Computed properties of Sr2Lu2Cu2Se3S3 (Cm)

Sr2Lu2Cu2Se3S3 was modelled from SrLuCuSe3 (Cmcm) by replacing 50% of the Se by S in an ordered pattern.

HSE06: hybrid DFT (our DFT code), gave the structure
r2SCAN: meta-GGA DFT (our DFT code), relaxed for itself
r2SCAN+SOC: meta-GGA DFT (our DFT code), relaxed for itself

Computing times, on virtual CPUs of a shared AMD EPYC server
Method | k-points | One run
HSE06 (our DFT code) | 4×4×2 | 1.8 min on 2 CPUs
r2SCAN (our DFT code) | 7×7×3 | 3.9 min on 1 CPU
OFR2 (VASP) | 7×7×3 | not given
r2SCAN+SOC (our DFT code) | 7×7×3 | 3.7 min on 8 CPUs
HSE03 (our DFT code) | 4×4×2 | 2 min on 2 CPUs
One run is the wall time to compute the 12-atom cell from scratch, at fixed geometry with those k-points, plus any analysis of its bands, orbitals and charges, which differs between methods. Semilocal runs correct the energies, forces and stresses of HSE06 (our DFT code) and HSE03 (our DFT code) for a coarse k-mesh, and a single run's time leaves them out.

The formation energy's elemental references include the S8 molecule. The HSE06 k-mesh is coarse, which can put its gap about 0.05 eV off.

Property | HSE06 | r2SCAN | r2SCAN+SOC
Band gap (eV) | 2.10 | 1.42 | 1.40
Formation energy (eV/atom) | −1.803 | −1.848 | −1.846
Volume per atom (Å³) | 22.65 | 22.43 | 22.41
Harmonic-mean electron mass (m_e) | n/a | 0.567 | 0.568
Harmonic-mean hole mass (m_e) | n/a | 0.59 | 0.57

In HSE06 the gap is indirect.

At 0 K, HSE06 finds no imaginary vibration at the zone centre. Its HSE06 energy of mixing from SrLuCuSe3 and SrLuCuS3 in the Cmcm structure is +3 meV/atom.

data_Sr2Lu2Cu2Se3S3
_symmetry_space_group_name_H-M 'Cm'
_symmetry_Int_Tables_number 8
_cell_length_a 13.292
_cell_length_b 3.978
_cell_length_c 10.282
_cell_angle_alpha 90
_cell_angle_beta 91.17
_cell_angle_gamma 90
loop_
_atom_site_label
_atom_site_fract_x
_atom_site_fract_y
_atom_site_fract_z
Cu1 0.5229 0 0.2515
Cu2 0.47 0 0.7496
S1 0.9232 0 0.2519
Se1 0.0796 0 0.7554
S2 0.3705 0 0.5604
Se2 0.6411 0 0.4389
S3 0.6281 0 0.0745
Se3 0.3581 0 0.9373
Sr1 0.2525 0 0.2429
Sr2 0.7555 0 0.7309
Lu1 0.0007 0 0.0084
Lu2 0.998 0 0.4984